Relaxed structures: Ti2Ru

The crystal structure of Ti2Ru was changed from P4/mmm to I4/mmm or Cmcm. The composition was held, and the atoms and the lattice relaxed within each structure's symmetry.

Ti2Ru (P4/mmm), relaxed in OFR2 (VASP):
{"group": "P4/mmm", "cell": {"a": 3.051, "c": 9.717}, "sites": [["Ru", "2h", 0.5, 0.5, 0.158], ["Ti", "1a", 0, 0, 0], ["Ti", "1d", 0.5, 0.5, 0.5], ["Ti", "2g", 0, 0, 0.3122]]}

Ti2Ru (P4/mmm), relaxed in r2SCAN+rVV10 (VASP):
{"group": "P4/mmm", "cell": {"a": 3.061, "c": 9.745}, "sites": [["Ru", "2h", 0.5, 0.5, 0.158], ["Ti", "1a", 0, 0, 0], ["Ti", "1d", 0.5, 0.5, 0.5], ["Ti", "2g", 0, 0, 0.3119]]}

Ti2Ru (Cmcm), relaxed in OFR2 (VASP):
{"group": "Cmcm", "cell": {"a": 3.076, "b": 13.238, "c": 4.415}, "sites": [["Ru", "4c", 0, 0.419, 0.75], ["Ti", "4c", 0, 0.08, 0.75], ["Ti", "4c", 0, 0.237, 0.25]]}

Ti2Ru (Cmcm), relaxed in r2SCAN+rVV10 (VASP):
{"group": "Cmcm", "cell": {"a": 3.086, "b": 13.275, "c": 4.426}, "sites": [["Ru", "4c", 0, 0.4189, 0.75], ["Ti", "4c", 0, 0.0801, 0.75], ["Ti", "4c", 0, 0.2368, 0.25]]}
